Relaxed structures: V5P3

In V5P3, one P atom in 12 was replaced by C, Sb or Te. All runs used one cell of 32 atoms, in which the atoms and the lattice relaxed.

V5P3 (P63/mcm), relaxed in r2SCAN:
{"group": "P6_3/mcm", "cell": {"a": 6.913, "c": 4.778}, "sites": [["P", "6g", 0, 0.3863, 0.75], ["V", "4d", "1/3", "2/3", 0], ["V", "6g", 0, 0.2552, 0.25]]}

V5P3 (P63/mcm), relaxed in PBEsol:
{"group": "P6_3/mcm", "cell": {"a": 6.873, "c": 4.745}, "sites": [["P", "6g", 0, 0.3877, 0.75], ["V", "4d", "1/3", "2/3", 0], ["V", "6g", 0, 0.2531, 0.25]]}

V5P3 (P63/mcm), relaxed in HSE06:
{"group": "P6_3/mcm", "cell": {"a": 6.873, "c": 4.739}, "sites": [["P", "6g", 0, 0.386, 0.75], ["V", "4d", "1/3", "2/3", 0], ["V", "6g", 0, 0.2571, 0.25]]}

C substituting for P in V5P3 (P63/mcm), 1 in 12, relaxed in r2SCAN:
{"group": "Amm2", "cell": {"a": 9.54, "b": 11.828, "c": 6.883}, "sites": [["C", "2b", 0.5, 0, 0.6247], ["P", "2a", 0, 0, 0.6155], ["P", "4c", 0.2475, 0, 0.3827], ["P", "4d", 0, 0.1937, 0.1938], ["P", "4e", 0.5, 0.194, 0.1902], ["P", "8f", 0.251, 0.1946, 0.8067], ["V", "2a", 0, 0, 0.2537], ["V", "2b", 0.5, 0, 0.2732], ["V", "4c", 0.2563, 0, 0.7423], ["V", "4d", 0, 0.1266, 0.8743], ["V", "4e", 0.5, 0.1183, 0.8625], ["V", "8f", 0.1254, 0.1664, 0.5011], ["V", "8f", 0.253, 0.128, 0.1241], ["V", "8f", 0.3785, 0.1595, 0.5034]]}

C substituting for P in V5P3 (P63/mcm), 1 in 12, relaxed in PBEsol:
{"group": "Amm2", "cell": {"a": 9.474, "b": 11.76, "c": 6.842}, "sites": [["C", "2a", 0, 0, 0.6221], ["P", "2b", 0.5, 0, 0.6134], ["P", "4c", 0.2526, 0, 0.3846], ["P", "4d", 0, 0.1944, 0.1908], ["P", "4e", 0.5, 0.1944, 0.1945], ["P", "8f", 0.2488, 0.1953, 0.806], ["V", "2a", 0, 0, 0.2712], ["V", "2b", 0.5, 0, 0.2515], ["V", "4c", 0.2446, 0, 0.7447], ["V", "4d", 0, 0.1179, 0.8631], ["V", "4e", 0.5, 0.1255, 0.8751], ["V", "8f", 0.1213, 0.1596, 0.5035], ["V", "8f", 0.2473, 0.127, 0.1235], ["V", "8f", 0.3745, 0.1665, 0.5011]]}

C substituting for P in V5P3 (P63/mcm), 1 in 12, relaxed in HSE06:
{"group": "Amm2", "cell": {"a": 9.47, "b": 11.75, "c": 6.841}, "sites": [["C", "2a", 0, 0, 0.6251], ["P", "2b", 0.5, 0, 0.6137], ["P", "4c", 0.2534, 0, 0.3799], ["P", "4d", 0, 0.1952, 0.192], ["P", "4e", 0.5, 0.1937, 0.193], ["P", "8f", 0.2487, 0.1942, 0.8076], ["V", "2a", 0, 0, 0.2746], ["V", "2b", 0.5, 0, 0.2533], ["V", "4c", 0.2472, 0, 0.7372], ["V", "4d", 0, 0.1138, 0.8656], ["V", "4e", 0.5, 0.1265, 0.8735], ["V", "8f", 0.1216, 0.1586, 0.5042], ["V", "8f", 0.2456, 0.1296, 0.1248], ["V", "8f", 0.3748, 0.1667, 0.501]]}

Sb substituting for P in V5P3 (P63/mcm), 1 in 12, relaxed in r2SCAN:
{"group": "Amm2", "cell": {"a": 9.639, "b": 12.136, "c": 6.968}, "sites": [["P", "2a", 0, 0, 0.6069], ["P", "4c", 0.2486, 0, 0.3868], ["P", "4d", 0, 0.1927, 0.1908], ["P", "4e", 0.5, 0.1928, 0.1996], ["P", "8f", 0.248, 0.1908, 0.8066], ["Sb", "2b", 0.5, 0, 0.616], ["V", "2a", 0, 0, 0.2524], ["V", "2b", 0.5, 0, 0.2328], ["V", "4c", 0.2339, 0, 0.7494], ["V", "4d", 0, 0.128, 0.8696], ["V", "4e", 0.5, 0.1372, 0.8848], ["V", "8f", 0.1241, 0.1679, 0.4968], ["V", "8f", 0.2478, 0.1288, 0.132], ["V", "8f", 0.3703, 0.174, 0.4971]]}

Sb substituting for P in V5P3 (P63/mcm), 1 in 12, relaxed in PBEsol:
{"group": "Amm2", "cell": {"a": 9.569, "b": 12.058, "c": 6.927}, "sites": [["P", "2a", 0, 0, 0.6075], ["P", "4c", 0.2479, 0, 0.3879], ["P", "4d", 0, 0.1934, 0.1918], ["P", "4e", 0.5, 0.1939, 0.2], ["P", "8f", 0.248, 0.1919, 0.8057], ["Sb", "2b", 0.5, 0, 0.6143], ["V", "2a", 0, 0, 0.2519], ["V", "2b", 0.5, 0, 0.2314], ["V", "4c", 0.2355, 0, 0.7513], ["V", "4d", 0, 0.1274, 0.8709], ["V", "4e", 0.5, 0.1355, 0.8859], ["V", "8f", 0.124, 0.1677, 0.4973], ["V", "8f", 0.2478, 0.1273, 0.13], ["V", "8f", 0.3703, 0.1738, 0.4968]]}

Sb substituting for P in V5P3 (P63/mcm), 1 in 12, relaxed in HSE06:
{"group": "Amm2", "cell": {"a": 9.566, "b": 12.061, "c": 6.928}, "sites": [["P", "2a", 0, 0, 0.6049], ["P", "4c", 0.2487, 0, 0.3872], ["P", "4d", 0, 0.1933, 0.191], ["P", "4e", 0.5, 0.1922, 0.1999], ["P", "8f", 0.2475, 0.1897, 0.8067], ["Sb", "2b", 0.5, 0, 0.616], ["V", "2a", 0, 0, 0.2505], ["V", "2b", 0.5, 0, 0.2316], ["V", "4c", 0.2327, 0, 0.7481], ["V", "4d", 0, 0.1277, 0.8704], ["V", "4e", 0.5, 0.1382, 0.8842], ["V", "8f", 0.1246, 0.1682, 0.4955], ["V", "8f", 0.2479, 0.1303, 0.1347], ["V", "8f", 0.3702, 0.1749, 0.497]]}

Te substituting for P in V5P3 (P63/mcm), 1 in 12, relaxed in r2SCAN:
{"group": "Amm2", "cell": {"a": 9.64, "b": 12.127, "c": 6.97}, "sites": [["P", "2a", 0, 0, 0.6083], ["P", "4c", 0.2455, 0, 0.3844], ["P", "4d", 0, 0.1928, 0.1907], ["P", "4e", 0.5, 0.1932, 0.1995], ["P", "8f", 0.2478, 0.1913, 0.8068], ["Te", "2b", 0.5, 0, 0.6184], ["V", "2a", 0, 0, 0.2528], ["V", "2b", 0.5, 0, 0.2357], ["V", "4c", 0.2352, 0, 0.7478], ["V", "4d", 0, 0.1283, 0.8699], ["V", "4e", 0.5, 0.1368, 0.8861], ["V", "8f", 0.1239, 0.1677, 0.4972], ["V", "8f", 0.2478, 0.1288, 0.1308], ["V", "8f", 0.3701, 0.173, 0.4971]]}

Te substituting for P in V5P3 (P63/mcm), 1 in 12, relaxed in PBEsol:
{"group": "Amm2", "cell": {"a": 9.568, "b": 12.048, "c": 6.929}, "sites": [["P", "2a", 0, 0, 0.6086], ["P", "4c", 0.2452, 0, 0.386], ["P", "4d", 0, 0.1935, 0.1919], ["P", "4e", 0.5, 0.1943, 0.1998], ["P", "8f", 0.2479, 0.1923, 0.8059], ["Te", "2b", 0.5, 0, 0.6163], ["V", "2a", 0, 0, 0.2521], ["V", "2b", 0.5, 0, 0.2342], ["V", "4c", 0.2368, 0, 0.7502], ["V", "4d", 0, 0.1275, 0.8713], ["V", "4e", 0.5, 0.135, 0.887], ["V", "8f", 0.1239, 0.1675, 0.4977], ["V", "8f", 0.2478, 0.1272, 0.1288], ["V", "8f", 0.3702, 0.1728, 0.4968]]}

Te substituting for P in V5P3 (P63/mcm), 1 in 12, relaxed in HSE06:
{"group": "Amm2", "cell": {"a": 9.565, "b": 12.055, "c": 6.927}, "sites": [["P", "2a", 0, 0, 0.6066], ["P", "4c", 0.2458, 0, 0.3852], ["P", "4d", 0, 0.1934, 0.1913], ["P", "4e", 0.5, 0.1922, 0.1993], ["P", "8f", 0.2474, 0.1903, 0.8069], ["Te", "2b", 0.5, 0, 0.618], ["V", "2a", 0, 0, 0.2511], ["V", "2b", 0.5, 0, 0.2371], ["V", "4c", 0.2348, 0, 0.7457], ["V", "4d", 0, 0.1282, 0.8706], ["V", "4e", 0.5, 0.1382, 0.8842], ["V", "8f", 0.1245, 0.168, 0.4962], ["V", "8f", 0.2474, 0.1302, 0.1336], ["V", "8f", 0.3702, 0.1738, 0.4969]]}
